Relaxed structures: W3MoSe5Te3

One point defect at a time was put into W3MoSe5Te3: Se vacancy (site 2 of 5); Se-on-Te antisite (site 2 of 3); W vacancy (next to 6 Te). The perfect cell has 36 atoms. Its lattice was held, and the atoms relaxed.

W3MoSe5Te3 (P3m1), relaxed in rev-vdW-DF2 (VASP):
{"group": "P3m1", "cell": {"a": 3.388, "c": 26.912}, "sites": [["Mo", "1a", 0, 0, 0.3792], ["Se", "1a", 0, 0, 0.0646], ["Se", "1a", 0, 0, 0.5576], ["Se", "1a", 0, 0, 0.6807], ["Se", "1c", "2/3", "1/3", 0.318], ["Se", "1c", "2/3", "1/3", 0.4405], ["Te", "1a", 0, 0, 0.196], ["Te", "1c", "2/3", "1/3", 0.8029], ["Te", "1c", "2/3", "1/3", 0.9428], ["W", "1a", 0, 0, 0.8728], ["W", "1c", "2/3", "1/3", 0.1257], ["W", "1c", "2/3", "1/3", 0.6191]]}

A neutral Se vacancy (site 2 of 5) in W3MoSe5Te3 (P3m1), 36-atom cell, relaxed in rev-vdW-DF2 (VASP):
{"group": "P31m", "cell": {"a": 5.868, "c": 26.912}, "sites": [["Mo", "3c", 0, 0.3402, 0.3789], ["Se", "1a", 0, 0, 0.4366], ["Se", "2b", "1/3", "2/3", 0.3172], ["Se", "2b", "1/3", "2/3", 0.4409], ["Se", "3c", 0, 0.3329, 0.5576], ["Se", "3c", 0, 0.3335, 0.6807], ["Se", "3c", 0, 0.3336, 0.0651], ["Te", "1a", 0, 0, 0.8032], ["Te", "1a", 0, 0, 0.9432], ["Te", "2b", "1/3", "2/3", 0.8032], ["Te", "2b", "1/3", "2/3", 0.9432], ["Te", "3c", 0, 0.3327, 0.1965], ["W", "1a", 0, 0, 0.1261], ["W", "1a", 0, 0, 0.6192], ["W", "2b", "1/3", "2/3", 0.1263], ["W", "2b", "1/3", "2/3", 0.6191], ["W", "3c", 0, 0.3333, 0.8731]]}

A neutral Se-on-Te antisite (site 2 of 3) in W3MoSe5Te3 (P3m1), 36-atom cell, relaxed in rev-vdW-DF2 (VASP):
{"group": "P31m", "cell": {"a": 5.868, "c": 26.912}, "sites": [["Mo", "3c", 0, 0.3333, 0.3791], ["Se", "1a", 0, 0, 0.3178], ["Se", "1a", 0, 0, 0.4403], ["Se", "1a", 0, 0, 0.9362], ["Se", "2b", "1/3", "2/3", 0.3178], ["Se", "2b", "1/3", "2/3", 0.4403], ["Se", "3c", 0, 0.3325, 0.0637], ["Se", "3c", 0, 0.3333, 0.5581], ["Se", "3c", 0, 0.3336, 0.6813], ["Te", "1a", 0, 0, 0.8026], ["Te", "2b", "1/3", "2/3", 0.805], ["Te", "2b", "1/3", "2/3", 0.9439], ["Te", "3c", 0, 0.3336, 0.1952], ["W", "1a", 0, 0, 0.125], ["W", "1a", 0, 0, 0.6197], ["W", "2b", "1/3", "2/3", 0.1248], ["W", "2b", "1/3", "2/3", 0.6196], ["W", "3c", 0, 0.3265, 0.8743]]}

A neutral W vacancy (next to 6 Te) in W3MoSe5Te3 (P3m1), 36-atom cell, relaxed in rev-vdW-DF2 (VASP):
{"group": "P31m", "cell": {"a": 5.868, "c": 26.912}, "sites": [["Mo", "1a", 0, 0, 0.3792], ["Mo", "2b", "1/3", "2/3", 0.3792], ["Se", "1a", 0, 0, 0.0661], ["Se", "1a", 0, 0, 0.5564], ["Se", "1a", 0, 0, 0.6792], ["Se", "2b", "1/3", "2/3", 0.0657], ["Se", "2b", "1/3", "2/3", 0.5562], ["Se", "2b", "1/3", "2/3", 0.6795], ["Se", "3c", 0, 0.6667, 0.4404], ["Se", "3c", 0, 0.6667, 0.318], ["Te", "1a", 0, 0, 0.1971], ["Te", "2b", "1/3", "2/3", 0.1973], ["Te", "3c", 0, 0.684, 0.9425], ["Te", "3c", 0, 0.684, 0.8035], ["W", "2b", "1/3", "2/3", 0.873], ["W", "3c", 0, 0.6657, 0.1269], ["W", "3c", 0, 0.666, 0.6178]]}
